Relaxed structures: Sn2Si3Ge5

One point defect at a time was put into Sn2Si3Ge5: Si vacancy (next to 4 Ge); Si-on-Sn antisite (next to 4 Ge). The perfect cell has 30 atoms. Its lattice was held, and the atoms relaxed.

Sn2Si3Ge5 (Cm), relaxed in PBE (VASP):
{"group": "Cm", "cell": {"a": 7.155, "b": 4.131, "c": 17.108, "beta": 98.01}, "sites": [["Ge", "2a", 0.0502, 0, 0.1503], ["Ge", "2a", 0.2009, 0.5, 0.1026], ["Ge", "2a", 0.3052, 0, 0.9155], ["Ge", "2a", 0.3504, 0.5, 0.5508], ["Ge", "2a", 0.3984, 0.5, 0.6962], ["Si", "2a", 0.0979, 0, 0.2939], ["Si", "2a", 0.1532, 0.5, 0.9593], ["Si", "2a", 0.4449, 0, 0.3347], ["Sn", "2a", 0.252, 0, 0.7569], ["Sn", "2a", 0.4968, 0, 0.4899]]}

A neutral Si vacancy (next to 4 Ge) in Sn2Si3Ge5 (Cm), 30-atom cell, relaxed in PBE (VASP):
29
Lattice="6.1965 -3.5775 0 6.1965 3.5775 0 -2.0655 1.1925 16.9407" pbc="T T T"
Si 6.2 -1.193 0.714
Si 8.265 2.382 0.714
Ge 10.329 1.053 1.206
Ge 2.187 1.261 1.206
Ge 6.082 1.258 1.213
Sn 2.076 1.202 3.93
Sn 6.2 1.191 3.933
Sn 10.324 1.179 3.93
Ge 4.133 0.012 5.077
Ge 8.275 -0.008 5.103
Ge 6.188 3.57 5.077
Ge 0.005 0.003 7.554
Ge 4.131 -0.006 7.554
Ge 8.257 0.003 7.585
Sn 2.065 -1.18 8.671
Sn 6.186 -1.198 8.671
Sn 4.141 2.379 8.661
Si 2.064 -1.179 11.335
Si 6.184 -1.198 11.335
Si 4.141 2.379 11.331
Si 2.065 1.227 12.057
Si 6.222 1.178 12.055
Si 10.297 1.176 12.057
Ge 6.245 1.164 14.519
Ge 10.272 1.163 14.523
Ge 2.063 1.255 14.523
Ge -0.003 0.001 15.238
Ge 4.128 0.002 15.238
Ge 8.255 0.004 15.705

A neutral Si-on-Sn antisite (next to 4 Ge) in Sn2Si3Ge5 (Cm), 30-atom cell, relaxed in PBE (VASP):
30
Lattice="6.1965 -3.5775 0 6.1965 3.5775 0 -2.0655 1.1925 16.9407" pbc="T T T"
Si 6.198 -1.176 0.744
Si 4.144 2.378 0.745
Si 8.248 2.376 0.744
Ge 4.132 -2.384 1.451
Ge 2.065 1.191 1.451
Ge 6.196 1.193 1.621
Sn 4.13 -2.384 4.127
Sn 2.064 1.192 4.127
Si 6.195 1.193 4.142
Ge 4.265 0.08 5.06
Ge 8.126 0.078 5.058
Ge 6.195 3.421 5.06
Ge 4.154 0.014 7.549
Ge 8.242 0.012 7.548
Ge 6.195 3.551 7.549
Sn 2.079 -1.186 8.6
Sn 6.197 -1.207 8.6
Sn 4.119 2.392 8.608
Si 2.073 -1.188 11.249
Si 6.197 -1.201 11.249
Si 4.124 2.389 11.261
Si 4.131 -2.38 11.971
Si 2.062 1.19 11.971
Si 6.201 1.19 11.953
Ge 4.131 -2.376 14.418
Ge 2.058 1.188 14.418
Ge 6.204 1.188 14.406
Ge 4.132 0.018 15.242
Ge 8.276 -0.008 15.242
Ge 6.181 3.567 15.242
